Crystal record: IrCuZn4 (P4/mmm)

This crystal was derived from IrCuIn4 (P4/mmm) by replacing In by Zn.

r2SCAN: meta-GGA DFT (our DFT code), gave the structure
HSE06: hybrid DFT (our DFT code), relaxed for itself

Computing times, on virtual CPUs of a shared AMD EPYC server
Method | k-points | One run
r2SCAN (our DFT code) | 8×8×6 | 40 s on 1 CPU
r2SCAN+rVV10 (VASP) | 8×8×6 | not given
OFR2 (VASP) | 8×8×6 | not given
HSE06 (our DFT code) | 7×7×5 | 37 s on 4 CPUs
One run is the wall time to compute the 6-atom cell from scratch, at fixed geometry with those k-points, plus any analysis of its bands, orbitals and charges, which differs between methods.

The plasma energy is the unscreened one, from the bands' slopes on the Fermi surface, which was sampled on a fine grid of its own, and not on the k-mesh. It is not the plasmon's energy, which is shifted by transitions between bands. Among metals that have been measured, Drude fits to optical data mostly come within 10% of such values for simple and noble metals. They are up to about 40% lower for transition metals and their compounds, and lower still for strongly correlated ones. The mean over directions is a root mean square. Spin-orbit coupling can matter with Ir: in tests on metals with 5d elements, it lowered the plasma energy by 5% typically and 17% at most. The resistivity is only the part that phonons cause in a perfect, ordered crystal, by the Boltzmann equation with harmonic phonons and no thermal expansion. In tests, half of 74 compounds measured 1.1 to 2 times r2SCAN's value, or 1.2 to 2.1 times PBEsol's, in part from their defects. A quarter measured more, carbides often several times as much, and a few about a third less than was computed. Spin-orbit coupling is left out, and can matter with Ir: in tests with Ta, W, Re, Ir and Pt, leaving it out put the resistivity 4 to 36% low. The mean over directions is the inverse of the mean conductivity, and is near a polycrystal's value. HSE06 tends to make a metal's bands too wide and its moments too large, so a GGA is often nearer to measurement.

data_IrCuZn4
_symmetry_space_group_name_H-M 'P4/mmm'
_symmetry_Int_Tables_number 123
_cell_length_a 4.073
_cell_length_b 4.073
_cell_length_c 5.835
_cell_angle_alpha 90
_cell_angle_beta 90
_cell_angle_gamma 90
loop_
_atom_site_label
_atom_site_fract_x
_atom_site_fract_y
_atom_site_fract_z
Cu1 0.5 0.5 0.5
Zn1 0 0.5 0.2522
Ir1 0 0 0

At 0 K, r2SCAN finds no imaginary vibration in a supercell of 108 atoms. In r2SCAN it is unstable against its elements.

Method | Formation energy (eV/atom) | Volume per atom (Å³) | Resistivity from phonons at 300 K (mean over directions), in μΩ cm | Drude plasma energy (mean over directions), in eV
r2SCAN | 0.041 | 16.13 | 15.42 | 6.25
HSE06 | 0.045 | 16.89 | n/a | n/a

It has no band gap in r2SCAN. It has none in HSE06 either. Local-orbital vdW-DF-cx in the program SIESTA disagrees on the formation energy, giving 0.251 eV/atom. BLYP in the program VASP disagrees on the formation energy, giving −0.119 eV/atom.